Crystal record: BaSrOSe (P4/mmm)

This crystal was built from BaSrOS (P4/mmm; itself made from SrO by substitution) by replacing S by Se.

Structure relaxed by PBE in the program Quantum ESPRESSO. Also run on that structure: the hybrid HSE06@PBE (GPAW) and MS2 (GPAW). Relaxed separately: the machine-learned potential MACE-MPA-0+D3(BJ).

Computing times, on virtual CPUs of a shared server
Method | k-points | One run
PBE (Quantum ESPRESSO) | 7×7×4 | not given
MS2 (GPAW) | 7×7×4 | 2.4 min on 2 CPUs
HSE06@PBE (GPAW) | 4×4×3 | 69 s on 2 CPUs
MACE-MPA-0+D3(BJ) | n/a | under 1 s on 1 CPU
One run is the wall time to compute the 4-atom cell from scratch, at fixed geometry with those k-points, plus any analysis of its bands, orbitals and charges, which differs between methods.

A machine-learned potential finds that this structure, once disturbed, distorts and gains at least 127 meV per atom.

The crystal is tetragonal (P4/mmm). Its primitive cell in POSCAR format:
BaSrOSe
1.0
4.1839 0 0
0 4.1839 0
0 0 6.3252
O Se Sr Ba
1 1 1 1
Direct
0 0 0
0.5 0.5 0.5
0 0 0.5
0.5 0.5 0

Ba has 4 O at 2.96 and 2 Se at 3.16 Å; Sr has 2 O at 3.16 and 4 Se at 2.96 Å.

At 0 K, PBE finds it unstable, with imaginary vibration at the zone centre (down to 163i cm⁻¹).

Property | Method and value
Band gap (eV) | PBE gives 1.70, HSE06@PBE gives 3.24, MS2 gives 1.97
Formation energy (eV/atom) | PBE gives −2.050, MACE-MPA-0+D3(BJ) gives −2.207
Volume per atom (Å³) | PBE gives 27.68, MACE-MPA-0+D3(BJ) gives 26.74
Bulk modulus (GPa) | PBE gives 48, MACE-MPA-0+D3(BJ) gives 48
Harmonic-mean electron mass (m_e) | PBE gives 0.394
Shear modulus (GPa) | PBE gives 31, MACE-MPA-0+D3(BJ) gives 30
Debye temperature from elasticity (K) | PBE gives 275, MACE-MPA-0+D3(BJ) gives 271
Highest TO phonon at Γ (cm⁻¹) | PBE gives 189, MACE-MPA-0+D3(BJ) gives 188